Crystal record: MnAu6Zn (C2/m)

The starting structure is a calculated one from the Alexandria database (agm005750264).

Method
The geometry is from PBEsol (Quantum ESPRESSO, 45 Ry cutoff) under symmetry constraints. Values from the machine-learned potential MACE-MPA-0 follow a separate relaxation.

Computing times, on virtual CPUs of a shared AMD EPYC server
Method | k-points | One run
PBEsol (Quantum ESPRESSO) | 10×10×5 | 7.6 min on 16 CPUs
r2SCAN (VASP) | 10×10×5 | not given
MS1 (VASP) | 10×10×5 | not given
MACE-MPA-0 | n/a | under 1 s on 1 CPU
PBEsol+DMFT (w2dynamics) | 10×10×10 | not given
One run is the wall time to compute the 8-atom cell from scratch, at fixed geometry with those k-points, plus any analysis of its bands, orbitals and charges, which differs between methods. DMFT's k-points and times are for primitive cells, which can have fewer atoms, and one run covers its bands and all the iterations of its loop.

The formation energy's elemental references include antiferromagnetic fcc Mn. The density of states is a broadened average over interpolated bands, and can be 20% or more from the value at the Fermi level itself. The spins were started parallel, and another order may lie lower.

Structure
The crystal is monoclinic (C2/m). Its primitive cell in extended XYZ format, in Å:
8
Lattice="4.5364 -2.0092 0.0799 4.5364 2.0092 0.0799 -3.4984 0 7.0609" pbc="T T T"
Mn 0 0 0
Zn -1.749 0 3.53
Au -0.769 0 6.231
Au 6.343 0 0.99
Au 0.894 0 2.663
Au 4.681 0 4.558
Au 1.955 0 5.349
Au 3.62 0 1.872

Stability
At 0 K, MACE-MPA-0 finds no imaginary vibration in a supercell of 64 atoms.

Properties
Property | PBEsol | MACE-MPA-0
Formation energy (eV/atom) | −0.093 | −0.109
Spin moment per atom (μB) | 0.52 | n/a
Volume per atom (Å³) | 16.23 | 17.33
Bulk modulus (GPa) | n/a | 124
Density of states at E_F (states/eV per atom) | 0.38 | n/a

It has no band gap in PBEsol. Dynamical mean-field theory (PBEsol+DMFT in w2dynamics; U = 6 eV and J = 0.76 eV on Mn d) describes the paramagnet at 600 K. Such results depend on U and J. The paramagnet is a metal whose carriers scatter strongly off the large moments of Mn, so no mass enhancement is given. It has unscreened d moments of up to 3.9 μB.